Relaxed structures: H6NC2OCl

In H6NC2OCl, one N atom in 4 was replaced by Si or P. All runs used one cell of 44 atoms, in which the atoms and the lattice relaxed.

H6NC2OCl (P21/m), relaxed in r2SCAN+D3(BJ):
{"group": "P2_1/m", "cell": {"a": 5.821, "b": 6.135, "c": 6.22, "beta": 103.77}, "sites": [["C", "2e", 0.1505, 0.25, 0.0316], ["C", "2e", 0.3216, 0.25, 0.8904], ["Cl", "2e", 0.2307, 0.75, 0.5329], ["H", "2e", 0.0904, 0.25, 0.3362], ["H", "2e", 0.1173, 0.75, 0.2243], ["H", "2e", 0.3923, 0.25, 0.3246], ["H", "2e", 0.4975, 0.75, 0.0101], ["H", "4f", 0.2909, 0.1065, 0.7828], ["N", "2e", 0.2165, 0.25, 0.2457], ["O", "2e", 0.076, 0.75, 0.0554]]}

H6NC2OCl (P21/m), relaxed in rVV10:
{"group": "P2_1/m", "cell": {"a": 5.825, "b": 6.109, "c": 6.253, "beta": 103.29}, "sites": [["C", "2e", 0.1523, 0.25, 0.0302], ["C", "2e", 0.3257, 0.25, 0.8891], ["Cl", "2e", 0.2328, 0.75, 0.5361], ["H", "2e", 0.0877, 0.25, 0.3349], ["H", "2e", 0.1165, 0.75, 0.2263], ["H", "2e", 0.3926, 0.25, 0.3242], ["H", "2e", 0.4931, 0.75, 0.0116], ["H", "4f", 0.2964, 0.1048, 0.7815], ["N", "2e", 0.2161, 0.25, 0.2445], ["O", "2e", 0.0761, 0.75, 0.0571]]}

H6NC2OCl (P21/m), relaxed in HSE06+D3(BJ):
{"group": "P2_1/m", "cell": {"a": 5.833, "b": 6.317, "c": 6.254, "beta": 104.75}, "sites": [["C", "2e", 0.1469, 0.75, 0.0237], ["C", "2e", 0.3199, 0.75, 0.8878], ["Cl", "2e", 0.2324, 0.25, 0.5466], ["H", "2e", 0.0849, 0.75, 0.3243], ["H", "2e", 0.1191, 0.25, 0.2354], ["H", "2e", 0.3878, 0.75, 0.3182], ["H", "2e", 0.4994, 0.25, 0.0091], ["H", "4f", 0.29, 0.6104, 0.7808], ["N", "2e", 0.2117, 0.75, 0.237], ["O", "2e", 0.0784, 0.25, 0.068]]}

Si substituting for N in H6NC2OCl (P21/m), 1 in 4, spin-polarized, relaxed in r2SCAN+D3(BJ):
44
Lattice="4.5785 -0.0878 5.8125 -6.7209 5.8151 0.279 -6.8478 -5.9674 0.5599" pbc="T T T"
O -6.111 1.561 0.353
C -6.18 4.487 0.467
C -8.475 1.143 0.65
H -10.944 -1.195 0.733
C -2.396 1.384 0.686
O -6.883 -4.321 0.783
H -3.436 -1.847 0.853
C -5.545 -1.498 0.865
H -8.351 0.24 1.251
H -2.216 0.478 1.269
H -6.141 1.454 1.332
H -8.579 1.985 1.341
H -2.469 2.231 1.379
H -6.836 -4.398 1.797
N -6.053 4.41 1.753
H -5.124 4.485 2.186
H -6.882 4.256 2.346
Si -5.843 -1.293 2.649
Cl -3.094 4.405 2.906
H -7.242 -1.592 2.971
Cl -1.908 -2.225 3.061
Cl 0.202 1.49 3.122
Cl -5.83 0.83 3.251
H -4.785 -1.811 3.528
H -3.606 1.164 3.842
H -1.848 1.397 3.812
H -2.929 -3.923 4.281
N -2.727 1.272 4.331
H -4.636 -4.287 4.475
H -2.832 4.358 4.755
N -3.7 -4.218 4.883
H -1.919 -1.67 4.971
H 0.521 -1.094 5.223
H -7.194 -2.257 5.297
H -7.432 -0.513 5.329
H 0.229 -2.812 5.417
C -2.7 1.254 5.623
O -2.799 4.304 5.783
O -2.089 -1.456 5.931
H -4.789 0.959 5.852
H 1.255 1.207 5.938
C 0.307 -1.868 5.97
C -7.275 -1.389 5.958
C -3.522 -4.428 6.149

Si substituting for N in H6NC2OCl (P21/m), 1 in 4, spin-polarized, relaxed in rVV10:
44
Lattice="4.5904 -0.0767 5.8646 -6.6308 5.7918 0.2076 -6.8146 -6.0157 0.5126" pbc="T T T"
O -6.11 1.545 0.34
C -6.041 4.468 0.411
C -8.49 1.07 0.621
O -6.828 -4.364 0.725
H -3.343 -1.838 0.74
H -10.751 -1.298 0.653
C -2.401 1.386 0.67
C -5.471 -1.535 0.781
H -8.36 0.147 1.206
H -2.226 0.48 1.268
H -6.138 1.427 1.33
H -8.611 1.899 1.337
H -2.484 2.247 1.357
H -6.784 -4.443 1.749
N -5.928 4.396 1.708
H -4.993 4.464 2.156
H -6.772 4.244 2.297
Si -5.758 -1.367 2.581
H -7.162 -1.67 2.912
Cl -1.911 -2.236 3.024
Cl 0.229 1.467 3.146
Cl -5.778 0.801 3.239
Cl -9.78 -1.601 3.359
H -4.675 -1.866 3.451
H -3.602 1.147 3.847
H -1.831 1.414 3.826
H -2.862 -3.981 4.246
N -2.718 1.273 4.346
H -4.583 -4.357 4.434
H -2.684 4.361 4.728
N -3.64 -4.28 4.853
H -1.875 -1.69 4.936
H -6.993 -2.336 5.246
H 0.592 -1.043 5.181
H 0.338 -2.785 5.33
H -7.199 -0.572 5.286
C -2.695 1.233 5.65
O -2.66 4.31 5.763
C 0.398 -1.848 5.914
C -7.071 -1.463 5.914
O -2.027 -1.488 5.916
H -4.795 0.9 5.865
H 1.258 1.21 5.966
C -3.469 -4.473 6.134

Si substituting for N in H6NC2OCl (P21/m), 1 in 4, spin-polarized, relaxed in HSE06+D3(BJ):
44
Lattice="4.5744 -0.2087 5.8366 -6.6859 6.0364 0.1397 -6.7982 -6.196 0.6487" pbc="T T T"
O -6.099 1.621 0.368
C -6.125 4.664 0.392
C -2.456 1.467 0.548
C -8.443 1.11 0.606
O -6.9 -4.42 0.764
H -10.837 -1.258 0.774
H -3.383 -2.025 0.935
C -5.467 -1.566 0.872
H -8.306 0.157 1.118
H -2.267 0.548 1.103
H -6.13 1.462 1.334
H -2.548 2.292 1.263
H -8.561 1.887 1.367
N -6.006 4.562 1.671
H -6.855 -4.507 1.769
H -5.078 4.608 2.111
H -6.833 4.366 2.252
Si -5.779 -1.359 2.65
Cl -3.076 4.43 2.844
H -7.177 -1.661 2.987
Cl 0.161 1.608 3.02
Cl -1.823 -2.511 3.113
Cl -5.759 0.751 3.236
H -4.719 -1.888 3.521
H -1.812 1.442 3.836
H -3.559 1.153 3.851
H -2.932 -4.087 4.298
N -2.686 1.264 4.349
H -4.638 -4.472 4.473
H -2.774 4.417 4.704
N -3.704 -4.413 4.886
H -1.818 -1.851 4.995
H -7.09 -2.376 5.315
H 0.676 -1.344 5.323
H -7.31 -0.631 5.425
H 0.285 -3.046 5.477
C -2.67 1.187 5.635
O -2.738 4.367 5.723
H -4.756 0.849 5.82
H 1.197 1.171 5.814
O -1.98 -1.593 5.94
C 0.388 -2.115 6.046
C -7.168 -1.538 6.012
C -3.533 -4.654 6.142
